Crystal record: MgCdHgO3 (Cm)

This crystal was derived from MgCdZnO3 (Cm; itself made from ZnO by substitution) by replacing Zn by Hg.

Structure relaxed by r2SCAN in the program VASP. Relaxed separately: PBEsol (VASP) and the machine-learned potential SevenNet-0+D3(BJ).

Computing times, on virtual CPUs of a shared Intel Xeon server
Method | k-points | One run
r2SCAN (VASP) | 7×4×7 | 3.7 min on 8 CPUs
PBEsol (VASP) | 7×4×7 | 3.5 min on 2 CPUs
SevenNet-0+D3(BJ) | n/a | under 1 s on 1 CPU
One run is the wall time to compute the 12-atom cell from scratch, at fixed geometry with those k-points, plus any analysis of its bands, orbitals and charges, which differs between methods.

Spin-orbit coupling is left out of the properties listed below, though the crystal holds Hg.

Property | Method and value
Band gap (eV) | r2SCAN gives 0.21, PBEsol gives 0.00
Formation energy (eV/atom) | r2SCAN gives −1.424, PBEsol gives −1.302, SevenNet-0+D3(BJ) gives −1.326
Volume per atom (Å³) | r2SCAN gives 15.05, PBEsol gives 14.98, SevenNet-0+D3(BJ) gives 15.32
Bulk modulus (GPa) | SevenNet-0+D3(BJ) gives 98

The r2SCAN gap is so narrow that the bands may be crossed or inverted.

At 0 K, SevenNet-0+D3(BJ) finds no imaginary vibration in a supercell of 48 atoms.

{"space_group": "Cm (No. 8)", "abc_angstrom": [15.232, 3.432, 7.098], "angles": [90, 103.21, 90], "sites": [["O", "2a", 0.5865, 0, 0.0697], ["O", "2a", 0.2588, 0, 0.9073], ["O", "2a", 0.9208, 0, 0.7085], ["O", "2a", 0.6084, 0, 0.5336], ["O", "2a", 0.2419, 0, 0.3359], ["O", "2a", 0.899, 0, 0.2065], ["Mg", "2a", 0.6721, 0, 0.3223], ["Mg", "2a", 0.3318, 0, 0.173], ["Hg", "2a", 0.3165, 0, 0.6454], ["Hg", "2a", 0.0055, 0, 0.4907], ["Cd", "2a", 0.9933, 0, 0.01], ["Cd", "2a", 0.6653, 0, 0.847]]}